Relaxed structures: Fe

One point defect at a time was put into pure Fe: Fe interstitial; C interstitial; O interstitial. The perfect cell has 32 atoms. Its lattice was held, and the atoms relaxed.

A neutral C interstitial in Fe (I4/mmm), 32-atom cell, spin-polarized, relaxed in PBE:
{"group": "I4/mmm", "cell": {"a": 9.683, "c": 7.366}, "sites": [["C", "2a", 0, 0, 0], ["Fe", "4d", 0, 0.5, 0.25], ["Fe", "4e", 0, 0, 0.2597], ["Fe", "8f", 0.25, 0.25, 0.25], ["Fe", "8h", 0.1252, 0.1252, 0.5], ["Fe", "8h", 0.135, 0.135, 0], ["Fe", "16l", 0.1244, 0.3754, 0.5], ["Fe", "16n", 0, 0.2525, 0.2511]]}

A neutral O interstitial in Fe (I4/mmm), 32-atom cell, spin-polarized, relaxed in PBE:
{"group": "I4/mmm", "cell": {"a": 9.683, "c": 7.366}, "sites": [["Fe", "4d", 0, 0.5, 0.25], ["Fe", "4e", 0, 0, 0.2614], ["Fe", "8f", 0.25, 0.25, 0.25], ["Fe", "8h", 0.1251, 0.1251, 0.5], ["Fe", "8h", 0.1356, 0.1356, 0], ["Fe", "16l", 0.1245, 0.3753, 0], ["Fe", "16n", 0, 0.2533, 0.2527], ["O", "2a", 0, 0, 0]]}
